Relaxed structures from a DFT study of interstitial Co in TiO2 (P42/mnm)

They can include metastable forms and reference structures, such as a clean host or a free molecule. Learned potentials proposed many of the starting structures, and made any amorphous part.

A periodic cell (CoO128Ti64, charge +3), relaxed in r2SCAN:
193
Lattice="-9.1927 -9.1927 0 9.1927 -9.1927 0 0 -9.1927 11.8124" pbc="T T T"
O 1.272 -16.858 -0.001
O -1.376 -15.2 0.001
Ti -0.002 -13.78 0.001
Ti 4.614 -13.759 0.002
O 1.391 -12.386 0
O 5.993 -12.379 0
O -5.868 -10.72 0
O -1.415 -10.587 0.001
O 3.204 -10.593 -0.001
Ti -4.313 -9.261 -0.001
Co -6.894 -9.193 -0.001
Ti -0.014 -9.181 0.001
Ti 4.609 -9.204 0.001
Ti 8.91 -9.124 0.002
O -3.198 -7.781 0
O 1.393 -7.792 0.001
O 6.012 -7.799 -0.001
O -5.972 -5.996 0
O -1.396 -6.007 0
O 3.205 -5.999 0
Ti 4.599 -4.606 -0.001
O 1.376 -3.197 0
O -1.398 -1.412 0.001
O -8.112 -9.951 1.31
O -5.678 -8.435 1.311
O -0.942 -17.501 1.534
Ti -2.325 -16.046 1.479
Ti 2.295 -15.968 1.513
O -3.69 -14.683 1.473
O 0.916 -14.654 1.486
O -5.512 -12.925 1.486
O -0.907 -12.895 1.473
O 3.692 -12.89 1.482
Ti -6.894 -11.612 1.511
Ti -2.26 -11.52 1.486
Ti 2.297 -11.479 1.471
Ti 6.893 -11.52 1.508
O -3.654 -10.076 1.533
O 0.895 -10.089 1.472
O 5.51 -10.091 1.482
O -0.917 -8.293 1.483
O 3.702 -8.298 1.472
Ti -2.292 -6.869 1.504
Ti 2.304 -6.901 1.47
O -3.679 -5.473 1.472
O 0.905 -5.495 1.482
O -0.919 -3.718 1.472
O 1.401 -16.96 2.947
Ti 4.618 -13.767 2.948
O -5.999 -10.618 2.948
O 7.861 -10.611 2.927
Ti 0 -9.191 2.938
Ti 4.609 -9.19 2.937
O -3.264 -7.775 2.927
Ti -0.018 -4.623 2.948
Ti 0.057 -18.357 2.995
O -3.209 -16.97 2.962
O -1.395 -15.18 2.953
O 3.234 -15.205 2.951
Ti -4.585 -13.802 2.99
Ti -0.006 -13.771 2.991
O -7.831 -12.373 2.952
O -3.201 -12.397 2.952
O 1.387 -12.38 2.952
O 6 -12.374 2.963
O -1.387 -10.608 2.959
O 3.199 -10.591 2.951
Ti -4.653 -9.222 2.993
O 1.398 -7.794 2.951
O -1.404 -6.011 2.963
O 3.211 -6.005 2.953
O 0.918 -19.275 4.434
O -0.876 -17.489 4.402
O 3.678 -17.495 4.433
Ti -2.288 -16.081 4.42
O -3.687 -14.685 4.441
O 0.904 -14.682 4.427
O 5.501 -14.683 4.431
O -5.501 -12.896 4.427
O -0.909 -12.893 4.441
O 3.694 -12.892 4.42
O 8.289 -12.897 4.43
Ti -2.312 -11.5 4.424
Ti 2.294 -11.492 4.411
Ti 6.934 -11.463 4.441
O -3.722 -10.09 4.402
O 0.904 -10.084 4.433
O 5.513 -10.085 4.425
O -0.916 -8.301 4.424
O 3.692 -8.302 4.433
Ti -2.338 -6.926 4.438
Ti 2.309 -6.894 4.413
O 0.903 -5.494 4.42
Ti 2.295 -16.082 4.467
Ti -6.886 -11.493 4.465
O 1.394 -21.583 5.907
O -1.398 -19.771 5.914
Ti 0.005 -18.38 5.939
Ti 4.593 -18.389 5.938
O -3.198 -17 5.898
O 1.392 -16.977 5.909
O -5.991 -15.187 5.905
O -1.4 -15.204 5.917
O 3.202 -15.187 5.908
Ti -4.591 -13.777 5.929
Ti -0.008 -13.804 5.929
Ti 4.604 -13.775 5.883
O -3.197 -12.374 5.916
O 1.395 -12.391 5.904
O 5.996 -12.374 5.896
O -5.988 -10.6 5.91
O -1.399 -10.578 5.897
O 3.205 -10.601 5.903
Ti 0.003 -9.188 5.876
Ti 4.592 -9.199 5.874
O -3.197 -7.808 5.915
O 1.392 -7.785 5.902
O -1.399 -6.012 5.896
Ti -0.005 -4.609 5.883
Ti -6.903 -16.085 7.348
Ti 2.303 -11.497 7.345
O -0.909 -22.085 7.371
Ti -2.309 -20.689 7.392
Ti 2.288 -20.684 7.4
O -3.72 -19.282 7.411
O 0.904 -19.277 7.379
O -5.514 -17.495 7.379
O -0.917 -17.493 7.388
O 3.692 -17.494 7.38
Ti -2.338 -16.116 7.372
Ti 2.301 -16.085 7.402
Ti 6.911 -16.08 7.388
O -8.287 -14.682 7.385
O -3.693 -14.682 7.382
O 0.903 -14.686 7.393
O 5.506 -14.686 7.371
O -5.499 -12.892 7.393
O -0.904 -12.894 7.382
O 3.692 -12.897 7.385
Ti -2.259 -11.459 7.374
O -3.681 -10.084 7.388
O 0.918 -10.084 7.379
O -0.874 -8.295 7.411
Ti -0.011 -22.968 8.822
Ti -4.653 -18.414 8.819
O -1.403 -15.204 8.849
Ti 4.604 -13.809 8.821
O -3.192 -12.374 8.849
Ti 0.06 -9.165 8.821
O -3.201 -21.591 8.86
O 1.386 -21.573 8.86
O -1.387 -19.801 8.851
O 3.199 -19.784 8.861
Ti -0.012 -18.388 8.877
Ti 4.596 -18.386 8.874
O -7.79 -16.96 8.865
O -3.265 -16.967 8.886
O 1.397 -16.987 8.861
O 5.984 -16.971 8.853
O -5.959 -15.205 8.86
O 3.21 -15.198 8.86
O 7.798 -15.181 8.86
Ti -4.578 -13.762 8.865
Ti -0.022 -13.81 8.865
O 1.363 -12.373 8.861
O -1.332 -10.611 8.885
O 3.196 -10.618 8.865
O 0.917 -23.846 10.327
O -0.905 -22.087 10.34
O 3.691 -22.083 10.331
Ti -2.272 -20.724 10.334
Ti 2.292 -20.677 10.342
O -3.654 -19.27 10.279
O 0.894 -19.28 10.341
O 5.513 -19.285 10.33
O -0.913 -17.487 10.33
O 3.702 -17.488 10.34
O 8.252 -17.502 10.279
Ti -2.297 -16.058 10.304
Ti 2.299 -16.099 10.342
Ti 6.857 -16.059 10.326
Ti -6.894 -15.965 10.302
O -3.678 -14.668 10.34
O 0.904 -14.687 10.331
O 5.503 -14.684 10.34
O -0.917 -12.912 10.34
O 3.681 -12.924 10.327
Ti 2.303 -11.612 10.299
Ti -2.305 -11.515 10.308
O -5.676 -17.627 10.501
O 1.081 -9.95 10.499
O -3.22 -21.571 11.811
Ti -0.018 -13.817 11.81

A periodic cell (CoO128Ti64, charge +1, atomic moments summing to 2 μB), relaxed in r2SCAN:
193
Lattice="-9.1927 -9.1927 0 9.1927 -9.1927 0 0 -9.1927 11.8124" pbc="T T T"
O 1.205 -16.799 0
O -1.381 -15.2 0
Ti 0.016 -13.8 0
O -3.219 -12.376 0
O 1.392 -12.382 0
O 5.987 -12.396 0
O -5.803 -10.778 0
O -1.401 -10.591 0
O 3.2 -10.592 0
O 7.762 -10.597 0
Ti -4.345 -9.261 0
Co -6.897 -9.194 0.002
Ti -0.004 -9.188 0
Ti 4.597 -9.196 0
Ti 8.937 -9.123 0
O -3.169 -7.786 0.001
O 1.393 -7.791 0
O 5.995 -7.793 0
O -5.975 -6.017 0.001
O -1.394 -5.987 0
O 3.201 -6.001 0
Ti -4.589 -4.594 0
Ti -0.011 -4.597 0
Ti 4.577 -4.583 0.002
O 1.376 -3.174 0
O -8.244 -10.021 1.417
O -5.549 -8.364 1.416
O -0.961 -17.497 1.532
Ti -2.332 -16.055 1.484
Ti 2.291 -16.033 1.492
O -3.695 -14.681 1.469
O 0.918 -14.64 1.5
O -5.518 -12.936 1.5
O -0.904 -12.895 1.469
O 3.688 -12.894 1.475
Ti -6.89 -11.537 1.49
Ti -2.267 -11.522 1.484
Ti 2.296 -11.486 1.476
Ti 6.873 -11.512 1.499
O -3.637 -10.078 1.531
O 0.899 -10.088 1.474
O 5.498 -10.092 1.481
O -0.905 -8.291 1.482
O 3.695 -8.295 1.474
Ti -2.277 -6.869 1.499
Ti 2.297 -6.897 1.477
O -3.691 -5.488 1.478
O 0.906 -5.489 1.475
O -0.908 -3.702 1.478
O 1.395 -16.978 2.946
O -5.994 -10.598 2.946
O 7.818 -10.608 2.943
O -3.225 -7.773 2.943
Ti 0.042 -18.399 2.965
O -3.215 -16.969 2.961
O -1.401 -15.178 2.954
O 3.201 -15.185 2.959
Ti -4.591 -13.803 2.973
Ti -0.009 -13.772 2.974
Ti 4.59 -13.781 2.952
O -7.8 -12.39 2.958
O -3.198 -12.397 2.954
O 1.387 -12.374 2.958
O 5.987 -12.384 2.961
O -1.384 -10.607 2.961
O 3.199 -10.589 2.953
Ti -4.637 -9.169 2.964
Ti 0.001 -9.197 2.953
Ti 4.592 -9.186 2.952
O 1.395 -7.794 2.953
O -1.393 -5.998 2.961
O 3.207 -6.009 2.958
Ti 0.006 -4.598 2.953
O 0.906 -19.285 4.434
O -0.894 -17.487 4.421
O 3.687 -17.482 4.433
Ti -2.285 -16.091 4.428
Ti 2.286 -16.078 4.446
O -3.694 -14.691 4.443
O 0.895 -14.684 4.43
O 5.494 -14.686 4.427
O -5.494 -12.891 4.43
O -0.906 -12.885 4.443
O 3.693 -12.887 4.428
O 8.292 -12.889 4.427
Ti -6.883 -11.495 4.442
Ti -2.316 -11.483 4.429
Ti 2.294 -11.486 4.423
Ti 6.912 -11.477 4.437
O -3.705 -10.088 4.42
O 0.903 -10.084 4.436
O 5.503 -10.087 4.426
O -0.911 -8.296 4.427
O 3.69 -8.3 4.436
Ti -2.315 -6.902 4.438
Ti 2.3 -6.897 4.425
O 0.901 -5.496 4.428
O -1.401 -19.777 5.908
Ti -0.009 -18.375 5.915
O -3.199 -16.992 5.905
O 1.391 -16.983 5.905
O -5.999 -15.186 5.909
O -1.4 -15.19 5.913
O 3.194 -15.186 5.905
Ti -4.592 -13.788 5.917
Ti -0.009 -13.789 5.916
Ti 4.602 -13.786 5.896
O -7.794 -12.39 5.904
O -3.2 -12.386 5.913
O 1.399 -12.39 5.908
O 5.993 -12.386 5.9
O -5.99 -10.593 5.905
O -1.401 -10.584 5.906
O 3.202 -10.594 5.908
Ti -4.59 -9.2 5.914
Ti -0.01 -9.182 5.899
Ti 4.603 -9.201 5.899
O -3.199 -7.799 5.907
O 1.391 -7.79 5.908
O -1.399 -5.998 5.901
Ti -0.006 -4.595 5.896
O -0.906 -22.078 7.37
Ti -2.315 -20.676 7.385
Ti 2.293 -20.679 7.387
O -3.706 -19.282 7.393
O 0.903 -19.277 7.377
O -5.506 -17.483 7.379
O -0.911 -17.489 7.386
O 3.69 -17.491 7.377
Ti -6.909 -16.079 7.37
Ti -2.318 -16.099 7.376
Ti 2.299 -16.09 7.39
Ti 6.909 -16.094 7.384
O -8.297 -14.684 7.383
O -3.699 -14.688 7.386
O 0.9 -14.689 7.385
O 5.499 -14.691 7.37
O -5.5 -12.888 7.385
O -0.9 -12.889 7.386
O 3.698 -12.892 7.383
Ti -2.283 -11.479 7.376
Ti 2.308 -11.498 7.367
O -3.689 -10.087 7.386
O 0.906 -10.094 7.379
O -0.894 -8.295 7.393
Ti -0.009 -22.965 8.839
Ti -4.643 -18.369 8.849
Ti 4.603 -13.805 8.839
Ti 0.041 -9.213 8.849
O -3.198 -21.59 8.859
O 1.387 -21.567 8.855
O -1.384 -19.8 8.852
O 3.198 -19.782 8.86
Ti 0 -18.391 8.861
Ti 4.592 -18.378 8.861
O -7.798 -16.978 8.867
O -3.225 -16.967 8.87
O 1.394 -16.987 8.86
O 5.978 -16.97 8.851
O -5.992 -15.186 8.855
O -1.394 -15.192 8.852
O 3.206 -15.202 8.855
O 7.792 -15.179 8.859
Ti -4.605 -13.784 8.86
Ti 0.002 -13.795 8.861
O -3.206 -12.386 8.852
O 1.392 -12.391 8.854
O -1.375 -10.609 8.87
O 3.198 -10.598 8.867
O 0.918 -23.833 10.314
O -0.904 -22.088 10.344
O 3.687 -22.087 10.338
Ti -2.267 -20.714 10.33
Ti 2.296 -20.679 10.336
O -3.638 -19.272 10.281
O 0.898 -19.281 10.339
O 5.498 -19.284 10.331
O -0.905 -17.485 10.331
O 3.695 -17.488 10.339
O 8.231 -17.498 10.282
Ti -2.281 -16.064 10.314
Ti 2.297 -16.09 10.337
Ti 6.86 -16.054 10.329
Ti -6.903 -16.036 10.323
O -3.692 -14.682 10.335
O 0.905 -14.682 10.338
O 5.497 -14.682 10.344
O -0.909 -12.895 10.334
O 3.675 -12.937 10.313
Ti -2.322 -11.514 10.314
Ti 2.302 -11.545 10.321
O -5.55 -17.556 10.397
O 0.949 -10.02 10.397

A periodic cell (CoO128Ti64, charge +2, atomic moments summing to 1 μB), relaxed in r2SCAN:
193
Lattice="-9.1927 -9.1927 0 9.1927 -9.1927 0 0 -9.1927 11.8124" pbc="T T T"
O 1.27 -16.864 0
O -1.381 -15.2 0
Ti 0.008 -13.793 0
O -3.214 -12.379 0
O 1.396 -12.388 0
O 5.992 -12.391 0
O -5.865 -10.716 0.001
O -1.403 -10.591 0
O 3.203 -10.594 0
O 7.774 -10.604 0
Co -6.894 -9.193 0
Ti -0.002 -9.188 0.001
Ti 4.6 -9.198 0
Ti 8.931 -9.14 0.003
O -3.175 -7.782 0.001
O 1.395 -7.793 0
O 6.001 -7.796 0
O -5.97 -6.007 0.001
O -1.395 -5.995 0
O 3.202 -5.999 0
Ti -4.578 -4.582 0.001
Ti -0.017 -4.612 0
Ti 4.591 -4.594 0
O 1.375 -3.187 0
O -8.2 -10.005 1.387
O -5.595 -8.386 1.382
O -0.947 -17.496 1.526
Ti -2.33 -16.057 1.483
Ti 2.312 -15.997 1.515
O -3.694 -14.682 1.472
O 0.917 -14.659 1.489
O -5.512 -12.92 1.489
O -0.9 -12.896 1.472
O 3.694 -12.893 1.479
Ti -6.909 -11.582 1.512
Ti -2.264 -11.521 1.483
Ti 2.299 -11.486 1.473
Ti 6.878 -11.514 1.504
O -3.648 -10.08 1.524
O 0.899 -10.09 1.473
O 5.504 -10.093 1.481
O -0.906 -8.293 1.481
O 3.699 -8.296 1.473
Ti -2.279 -6.871 1.504
Ti 2.299 -6.9 1.474
O -3.684 -5.484 1.478
O 0.904 -5.494 1.478
O -0.91 -3.71 1.478
O 1.404 -16.971 2.947
O -5.999 -10.607 2.947
O 7.836 -10.609 2.937
Ti 0.002 -9.198 2.949
Ti 4.596 -9.188 2.947
O -3.24 -7.776 2.936
Ti 0.054 -18.384 2.975
O -3.209 -16.972 2.96
O -1.397 -15.181 2.952
O 3.217 -15.19 2.963
Ti -4.587 -13.803 2.979
Ti -0.008 -13.775 2.979
Ti 4.609 -13.77 2.953
O -7.811 -12.39 2.963
O -3.198 -12.397 2.952
O 1.39 -12.383 2.954
O 5.995 -12.381 2.964
O -1.386 -10.607 2.96
O 3.2 -10.591 2.952
Ti -4.646 -9.195 2.972
O 1.398 -7.795 2.952
O -1.397 -6.006 2.965
O 3.208 -6.003 2.954
Ti -0.01 -4.616 2.953
O 0.912 -19.282 4.435
O -0.884 -17.488 4.415
O 3.685 -17.489 4.434
Ti -2.282 -16.089 4.425
O -3.69 -14.688 4.439
O 0.9 -14.687 4.429
O 5.498 -14.687 4.43
O -5.494 -12.891 4.429
O -0.905 -12.89 4.439
O 3.696 -12.889 4.427
O 8.292 -12.893 4.429
Ti -2.313 -11.49 4.425
Ti 2.294 -11.49 4.414
Ti 6.923 -11.47 4.44
O -3.712 -10.091 4.413
O 0.904 -10.086 4.435
O 5.509 -10.088 4.425
O -0.911 -8.299 4.426
O 3.694 -8.3 4.434
Ti -2.324 -6.915 4.441
Ti 2.305 -6.896 4.416
O 0.902 -5.498 4.427
Ti 2.288 -16.084 4.462
Ti -6.881 -11.494 4.459
O -1.397 -19.776 5.912
Ti -0.005 -18.378 5.924
O -3.197 -16.996 5.901
O 1.394 -16.983 5.91
O -5.993 -15.187 5.905
O -1.399 -15.196 5.914
O 3.199 -15.187 5.908
Ti -4.589 -13.785 5.92
Ti -0.007 -13.796 5.919
Ti 4.605 -13.783 5.894
O -7.794 -12.391 5.907
O -3.195 -12.383 5.914
O 1.399 -12.392 5.905
O 5.997 -12.383 5.899
O -5.989 -10.596 5.91
O -1.398 -10.582 5.901
O 3.204 -10.596 5.903
Ti -4.59 -9.201 5.922
Ti -0.005 -9.185 5.892
Ti 4.603 -9.201 5.889
O -3.197 -7.804 5.912
O 1.394 -7.79 5.903
O -1.399 -6.004 5.899
Ti -0.006 -4.602 5.893
O -0.905 -22.083 7.374
Ti -2.313 -20.682 7.388
Ti 2.293 -20.684 7.396
O -3.711 -19.284 7.398
O 0.904 -19.279 7.379
O -5.507 -17.489 7.378
O -0.911 -17.492 7.388
O 3.694 -17.492 7.378
Ti -6.907 -16.085 7.354
Ti -2.325 -16.109 7.373
Ti 2.304 -16.089 7.398
Ti 6.912 -16.091 7.388
O -8.293 -14.687 7.384
O -3.695 -14.687 7.384
O 0.902 -14.69 7.386
O 5.503 -14.689 7.374
O -5.496 -12.889 7.385
O -0.9 -12.892 7.384
O 3.698 -12.893 7.384
Ti -2.271 -11.471 7.372
Ti 2.31 -11.495 7.351
O -3.683 -10.087 7.387
O 0.912 -10.09 7.379
O -0.882 -8.296 7.4
Ti -0.008 -22.968 8.834
Ti -4.65 -18.388 8.838
O -5.977 -15.188 8.85
O -1.397 -15.198 8.848
Ti 4.607 -13.806 8.833
O -3.198 -12.381 8.848
Ti 0.053 -9.193 8.842
O -3.198 -21.59 8.861
O 1.39 -21.576 8.859
O -1.386 -19.8 8.853
O 3.2 -19.784 8.861
Ti 0.002 -18.391 8.866
Ti 4.596 -18.381 8.865
O -7.788 -16.972 8.866
O -3.238 -16.97 8.876
O 1.398 -16.988 8.861
O 5.984 -16.973 8.852
O 3.208 -15.196 8.859
O 7.796 -15.182 8.861
Ti -4.585 -13.771 8.86
Ti -0.011 -13.809 8.86
O 1.381 -12.389 8.85
O -1.355 -10.609 8.876
O 3.194 -10.608 8.865
O 0.918 -23.851 10.325
O -0.9 -22.089 10.341
O 3.694 -22.086 10.334
Ti -2.265 -20.715 10.33
Ti 2.3 -20.679 10.339
O -3.648 -19.275 10.287
O 0.899 -19.284 10.34
O 5.504 -19.286 10.332
O -0.907 -17.486 10.332
O 3.699 -17.488 10.339
O 8.246 -17.499 10.288
Ti -2.28 -16.064 10.309
Ti 2.299 -16.093 10.34
Ti 6.863 -16.058 10.33
Ti -6.879 -15.996 10.301
O -3.685 -14.678 10.334
O 0.904 -14.686 10.334
O 5.498 -14.683 10.341
O -0.911 -12.902 10.334
O 3.681 -12.921 10.325
Ti 2.288 -11.584 10.298
Ti -2.315 -11.515 10.309
O -5.588 -17.574 10.425
O 1 -10 10.43
Ti -4.333 -18.439 11.81

A periodic cell (CoO128Ti64, charge +4, atomic moments summing to 1 μB), relaxed in r2SCAN:
193
Lattice="-9.1927 -9.1927 0 9.1927 -9.1927 0 0 -9.1927 11.8124" pbc="T T T"
O 1.276 -16.866 -0.001
O -1.377 -15.199 0.001
Ti -0.019 -13.767 0.002
Ti 4.614 -13.751 0.002
O -3.218 -12.381 -0.001
O 1.39 -12.385 0.001
O 5.992 -12.373 -0.001
O -5.87 -10.714 0
O -1.42 -10.584 0.001
O 3.207 -10.596 -0.001
Ti -4.289 -9.275 0
Co -6.894 -9.194 0
Ti -0.015 -9.181 -0.001
Ti 4.612 -9.206 0.002
Ti 8.887 -9.112 0
O -3.22 -7.776 0
O 1.391 -7.79 0.001
O 6.018 -7.803 0
O -5.968 -6 0.001
O -1.395 -6.013 0.001
O 3.208 -6.002 0
Ti 4.617 -4.62 -0.001
O 1.373 -3.194 0
O -1.375 -1.418 0
O -8.065 -9.933 1.284
O -5.722 -8.454 1.288
O -0.937 -17.501 1.534
Ti -2.326 -16.044 1.481
Ti 2.287 -15.936 1.526
O -3.688 -14.685 1.476
O 0.911 -14.652 1.482
O -5.506 -12.929 1.482
O -0.907 -12.895 1.476
O 3.691 -12.893 1.484
Ti -6.885 -11.648 1.521
Ti -2.256 -11.522 1.489
Ti 2.297 -11.478 1.468
Ti 6.901 -11.527 1.511
O -3.657 -10.079 1.535
O 0.893 -10.089 1.47
O 5.518 -10.092 1.479
O -0.922 -8.296 1.479
O 3.704 -8.299 1.47
Ti -2.296 -6.864 1.508
Ti 2.306 -6.903 1.471
O -3.676 -5.47 1.471
O 0.908 -5.493 1.484
O -0.919 -3.724 1.471
O 1.399 -16.956 2.946
Ti 4.625 -13.764 2.946
O -5.995 -10.624 2.947
O 7.867 -10.612 2.925
Ti -0.005 -9.19 2.929
Ti 4.615 -9.193 2.926
O -3.27 -7.776 2.925
Ti -0.023 -4.627 2.947
Ti 0.046 -18.33 3.03
O -3.206 -16.971 2.962
O -1.393 -15.182 2.955
O 3.245 -15.211 2.954
Ti -4.585 -13.802 3.001
Ti -0.003 -13.772 3.002
O -7.84 -12.367 2.954
O -3.202 -12.398 2.954
O 1.385 -12.381 2.952
O 6.004 -12.373 2.964
O -1.389 -10.61 2.961
O 3.201 -10.593 2.951
Ti -4.638 -9.246 3.028
O 1.396 -7.794 2.95
O -1.406 -6.013 2.964
O 3.213 -6.006 2.952
O 0.921 -19.27 4.436
O -0.88 -17.487 4.409
O 3.677 -17.501 4.435
Ti -2.296 -16.069 4.423
O -3.687 -14.683 4.443
O 0.908 -14.683 4.426
O 5.502 -14.682 4.433
O -5.503 -12.897 4.426
O -0.909 -12.896 4.443
O 3.693 -12.894 4.418
O 8.288 -12.899 4.433
Ti -2.304 -11.514 4.428
Ti 2.296 -11.494 4.402
Ti 6.942 -11.458 4.442
O -3.718 -10.094 4.409
O 0.905 -10.085 4.429
O 5.515 -10.085 4.422
O -0.918 -8.303 4.422
O 3.692 -8.303 4.429
Ti -2.344 -6.93 4.441
Ti 2.309 -6.893 4.407
O 0.905 -5.494 4.418
Ti 2.301 -16.086 4.48
Ti -6.888 -11.488 4.472
O 1.394 -21.583 5.91
O -1.394 -19.772 5.915
O -3.202 -17 5.897
O 1.392 -16.977 5.912
O -5.99 -15.189 5.903
O -1.398 -15.205 5.919
O 3.203 -15.189 5.909
Ti -4.595 -13.774 5.938
Ti -0.006 -13.813 5.937
Ti 4.603 -13.768 5.876
O -3.198 -12.374 5.918
O 1.394 -12.391 5.903
O 5.995 -12.375 5.895
O -5.988 -10.602 5.913
O -1.394 -10.58 5.898
O 3.205 -10.603 5.902
Ti 0.008 -9.194 5.855
Ti 4.587 -9.194 5.855
O -3.201 -7.807 5.914
O 1.392 -7.785 5.901
O -1.397 -6.013 5.895
Ti -0.001 -4.613 5.875
Ti 0.01 -18.386 5.959
Ti 4.589 -18.385 5.959
Ti -6.9 -16.091 7.341
Ti 2.297 -11.495 7.333
O -0.908 -22.089 7.37
Ti -2.3 -20.702 7.39
Ti 2.289 -20.687 7.405
O -3.716 -19.286 7.404
O 0.905 -19.277 7.384
O -5.516 -17.502 7.377
O -0.918 -17.495 7.391
O 3.692 -17.495 7.384
Ti -2.345 -16.122 7.371
Ti 2.301 -16.085 7.411
Ti 6.902 -16.068 7.385
O -8.284 -14.683 7.387
O -3.692 -14.682 7.38
O 0.904 -14.686 7.395
O 5.506 -14.684 7.37
O -5.501 -12.894 7.395
O -0.905 -12.897 7.381
O 3.689 -12.898 7.386
Ti -2.252 -11.457 7.372
O -3.678 -10.084 7.39
O 0.92 -10.079 7.377
O -0.877 -8.293 7.404
Ti -0.01 -22.97 8.812
Ti -4.642 -18.442 8.784
O -1.406 -15.207 8.848
Ti 4.602 -13.809 8.81
O -3.19 -12.374 8.849
Ti 0.046 -9.143 8.787
O -3.202 -21.591 8.858
O 1.385 -21.574 8.861
O -1.39 -19.802 8.851
O 3.201 -19.785 8.863
Ti -0.018 -18.387 8.888
Ti 4.602 -18.39 8.885
O -7.793 -16.956 8.866
O -3.27 -16.968 8.889
O 1.396 -16.987 8.862
O 5.987 -16.971 8.852
O -5.948 -15.212 8.859
O 3.212 -15.198 8.861
O 7.799 -15.182 8.858
Ti -4.572 -13.76 8.866
Ti -0.028 -13.815 8.867
O 1.353 -12.369 8.859
O -1.326 -10.611 8.887
O 3.199 -10.624 8.866
O 0.911 -23.844 10.331
O -0.906 -22.087 10.337
O 3.69 -22.086 10.329
Ti -2.27 -20.728 10.332
Ti 2.291 -20.676 10.342
O -3.658 -19.272 10.279
O 0.893 -19.281 10.343
O 5.519 -19.283 10.334
O -0.921 -17.488 10.334
O 3.704 -17.49 10.343
O 8.255 -17.501 10.278
Ti -2.304 -16.052 10.301
Ti 2.3 -16.102 10.345
Ti 6.854 -16.058 10.324
Ti -6.903 -15.931 10.292
O -3.676 -14.663 10.342
O 0.906 -14.686 10.329
O 5.504 -14.686 10.337
O -0.919 -12.917 10.342
O 3.687 -12.929 10.331
Ti 2.311 -11.645 10.287
Ti -2.3 -11.522 10.304
O -5.722 -17.647 10.527
O 1.126 -9.934 10.523
Ti -0.017 -13.828 11.811
